Relaxed structures: CuV2O6

Films of CuV2O6 with (100) faces were cut to different thicknesses. Each has the bulk's composition, and bare surfaces. Indices refer to the conventional cell of the ordered crystal (P-1). The in-plane lattice was held at the bulk's, and all atoms relaxed.

CuV2O6 (P-1), spin-polarized, relaxed in LDA:
{"group": "P-1", "cell": {"a": 3.537, "b": 4.794, "c": 6.245, "alpha": 67.69, "beta": 78.9, "gamma": 70.3}, "sites": [["Cu", "1a", 0, 0, 0], ["O", "2i", 0.0148, 0.6732, 0.2865], ["O", "2i", 0.2635, 0.2057, 0.1081], ["O", "2i", 0.3174, 0.8161, 0.5683], ["V", "2i", 0.1667, 0.2726, 0.3581]]}

The (100) surface of CuV2O6 (P-1), 6.7 Å film, spin-polarized, relaxed in LDA:
18
Lattice="6.2458 0.0021 0 -1.822 4.4351 0 0 0 18.4386" pbc="T T F"
O 2.751 1.192 6.468
O -1.263 4.22 6.797
V 0.315 4.1 7.256
O 0.573 2.379 7.409
O 2.549 3.911 7.418
Cu 5.567 0.951 7.551
V 2.719 2.26 7.859
O 4.312 2.096 8.345
O 2.119 0.441 8.775
O 2.075 2.598 9.663
O -0.118 0.943 10.093
V 1.475 0.779 10.58
Cu 4.873 2.09 10.887
O 3.621 0.661 11.03
O -0.178 3.563 11.021
V 2.056 3.374 11.182
O 3.635 3.254 11.641
O 1.443 1.847 11.97

The (100) surface of CuV2O6 (P-1), 10.0 Å film, spin-polarized, relaxed in LDA:
27
Lattice="6.2458 0.0021 0 -1.822 4.4351 0 0 0 21.7644" pbc="T T F"
O 2.763 1.158 6.481
O -1.29 4.181 6.742
V 0.294 4.055 7.191
O 0.554 2.332 7.361
Cu 5.552 0.903 7.529
O 2.545 3.852 7.48
V 2.702 2.2 7.92
O 4.31 2.04 8.357
O 2.085 0.36 8.72
O 2.048 2.458 9.735
O -0.128 0.841 10.085
V 1.465 0.674 10.504
O 3.668 0.593 10.858
Cu 4.878 2.027 10.882
O -0.158 3.459 10.906
V 2.044 3.378 11.261
O 3.638 3.211 11.679
O 1.462 1.594 12.029
O 1.425 3.691 13.044
O -0.801 2.012 13.407
V 0.807 1.851 13.845
Cu 4.203 3.151 14.235
O 0.965 0.2 14.284
O 2.955 1.72 14.403
V 1.393 4.432 14.573
O 2.978 4.306 15.022
O 0.747 2.894 15.283

The (100) surface of CuV2O6 (P-1), 13.3 Å film, spin-polarized, relaxed in LDA:
36
Lattice="6.2458 0.0021 0 -1.822 4.4351 0 0 0 25.0901" pbc="T T F"
O 2.77 1.144 6.489
O -1.296 4.166 6.745
V 0.294 4.04 7.173
O 0.553 2.316 7.345
Cu 5.552 0.888 7.541
O 2.549 3.833 7.504
V 2.699 2.183 7.944
O 4.311 2.026 8.372
O 2.091 0.329 8.71
O 2.033 2.413 9.751
O -0.158 0.78 10.039
V 1.437 0.609 10.461
O 3.647 0.529 10.888
Cu 4.85 1.967 10.857
O -0.185 3.398 10.883
V 2.016 3.322 11.315
O 3.621 3.146 11.685
O 1.43 1.51 11.986
O 1.395 3.554 13.105
O 5.45 1.92 13.405
V 0.81 1.742 13.775
O 1 0.1 14.202
O 3.011 1.666 14.208
Cu 4.221 3.099 14.233
V 3.211 0.02 14.629
O 2.984 4.284 15.051
O 0.793 2.651 15.339
O 2.557 0.3 16.38
O 4.761 3.04 16.718
V 0.127 2.881 17.146
Cu 3.52 4.178 17.549
O 0.277 1.231 17.586
O 2.273 2.748 17.745
V 2.531 1.024 17.917
O 4.122 0.898 18.345
O 0.055 3.92 18.601
